Relaxed structures: LaAuO2

In LaAuO2 at 10 GPa, every La atom was replaced by Sc or Cr. Each began in the structure of LaAuO2, and the atoms and the lattice relaxed at 10 GPa within its symmetry.

ScAuO2 (R-3m), at 10 GPa, relaxed in PBEsol:
{"group": "R-3m", "cell": {"a": 3.126, "c": 18.045}, "sites": [["Au", "3a", 0, 0, 0], ["O", "6c", 0, 0, 0.111], ["Sc", "3b", 0, 0, 0.5]]}

ScAuO2 (R-3m), at 10 GPa, relaxed in r2SCAN:
{"group": "R-3m", "cell": {"a": 3.148, "c": 18.139}, "sites": [["Au", "3a", 0, 0, 0], ["O", "6c", 0, 0, 0.1112], ["Sc", "3b", 0, 0, 0.5]]}

CrAuO2 (R-3m), at 10 GPa, spin-polarized, relaxed in PBEsol:
{"group": "R-3m", "cell": {"a": 2.92, "c": 18.165}, "sites": [["Au", "3a", 0, 0, 0], ["Cr", "3b", 0, 0, 0.5], ["O", "6c", 0, 0, 0.1127]]}

CrAuO2 (R-3m), at 10 GPa, spin-polarized, relaxed in r2SCAN:
{"group": "R-3m", "cell": {"a": 2.949, "c": 18.201}, "sites": [["Au", "3a", 0, 0, 0], ["Cr", "3b", 0, 0, 0.5], ["O", "6c", 0, 0, 0.1128]]}
